Crystal record: YBiO4 (P2/c)

The starting structure is a calculated one, made by putting other elements into a structure from the Materials Project or the Crystallography Open Database and relaxing it with the learned potential PET-OMat.

The geometry is from r2SCAN (our DFT code, 500 eV cutoff) under symmetry constraints. Single-point runs followed with the hybrid HSE06 (our DFT code).

Computing times, on virtual CPUs of a shared Intel Xeon server
Method | k-points | One run
r2SCAN (our DFT code) | 5×5×5 | 61 s on 1 CPU
SCAN+rVV10 (VASP) | 5×5×5 | not given
r2SCAN+rVV10 (our DFT code) | 5×5×5 | 49 s on 1 CPU
r2SCAN0 (VASP) | 3×3×3 | not given
HSE06 (our DFT code) | 3×3×3 | 68 s on 1 CPU
One run is the wall time to compute the 12-atom cell from scratch, at fixed geometry with those k-points, plus any analysis of its bands, orbitals and charges, which differs between methods. Semilocal runs correct the energies, forces and stresses of HSE06 (our DFT code) for a coarse k-mesh, and a single run's time leaves them out.

Spin-orbit coupling is left out of the properties listed below, though the crystal holds Bi. For the thermal conductivity, force constants were fitted to randomly displaced supercells, with k-meshes of their own, for the phonons' Boltzmann equation with three-phonon, four-phonon and isotope scattering. The crystal is perfect, ordered and at its 0 K volume, and conduction and scattering by electrons are left out. With r2SCAN or PBEsol, half of about 90 measured crystals came within a fifth and nine in ten within a factor of 2, not counting the softest and most anharmonic, for which no value is given. Heat that tunnels between modes is added, by Wigner's formula. A learned potential lacks long-range dipole forces, and is typically 10 to 25% from DFT. The HSE06 k-mesh is coarse, which can put its gap about 0.1 eV off.

{"space_group": "P2/c (No. 13)", "abc_angstrom": [5.253, 5.51, 5.468], "angles": [90, 94.5, 90], "sites": [["O", "4g", 0.244, 0.0597, 0.0714], ["O", "4g", 0.2532, 0.4506, 0.479], ["Y", "2e", 0, 0.2337, 0.75], ["Bi", "2f", 0.5, 0.2862, 0.25]]}

Property | Method and value
Band gap (eV) | r2SCAN gives 1.18, HSE06 gives 2.16
Formation energy (eV/atom) | r2SCAN gives −2.214
Volume per atom (Å³) | r2SCAN gives 13.15
Mean lattice thermal conductivity at 300 K (W/(m K)) | r2SCAN gives 3.7

In r2SCAN the gap is indirect; the valence edge is mainly O p. r2SCAN0 typically makes a semiconductor's gap 0.7 eV too wide. The hybrid r2SCAN0 in the program VASP disagrees on the band gap, giving 3.16 eV.

At 0 K, r2SCAN finds no imaginary vibration at the zone centre.